FeAg3 (Pmm2)

FeAg3 was built from CoAg3 (Pmm2; itself made from PtAu by substitution) by replacing Co by Fe.

Method
The geometry is from PBEsol (GPAW, 650 eV cutoff) under symmetry constraints. Values from the machine-learned potential PET-OMat-S and PBE (VASP) follow a separate relaxation.

Computing times, on virtual CPUs of a shared server
Method | k-points | One run
PBEsol (GPAW) | 13×8×7 | 2 min on 8 CPUs
PBE (VASP) | 13×8×7 | not given
PET-OMat-S | n/a | under 1 s on 1 CPU
One run is the wall time to compute the 4-atom cell from scratch, at fixed geometry with those k-points, plus any analysis of its bands, orbitals and charges, which differs between methods.

A machine-learned potential finds that this structure, once disturbed, distorts and gains at least 11 meV per atom. The density of states is a broadened average over interpolated bands, and can be 20% or more from the value at the Fermi level itself. In a related crystal, the mean Fermi velocity still moved on a denser k-mesh. The Fermi velocity is from interpolated bands, which at times puts it 10 to 20% too low. Bulk FeAg3 was computed with parallel spins. At its relaxed geometry under PBEsol, one antiparallel start ends about 275 meV per magnetic atom higher, and no other order was tried.

Structure
{"space_group": "Pmm2 (No. 25)", "abc_angstrom": [2.733, 4.627, 4.922], "angles": [90, 90, 90], "sites": [["Fe", "1a", 0, 0, 0.8289], ["Ag", "1c", 0.5, 0, 0.3269], ["Ag", "1d", 0.5, 0.5, 0.0003], ["Ag", "1b", 0, 0.5, 0.5106]]}

Properties
Property | PBEsol | PET-OMat-S | PBE
Formation energy (eV/atom) | 0.293 | 0.288 | 0.291
Spin moment per atom (μB) | 0.74 | n/a | 0.74
Volume per atom (Å³) | 15.56 | 16.54 | 16.54
Bulk modulus (GPa) | n/a | 97 | n/a
Density of states at E_F (states/eV per atom) | 0.74 | n/a | 0.81
Mean Fermi velocity (10⁵ m/s) | 3.3 | n/a | 3.2

It has no band gap in PBEsol, and the states at the Fermi level are mainly Fe d.

Stability
At 0 K, PET-OMat-S finds it unstable, with imaginary vibration in a supercell of 64 atoms (down to 102i cm⁻¹). In PBEsol it is unstable against its elements.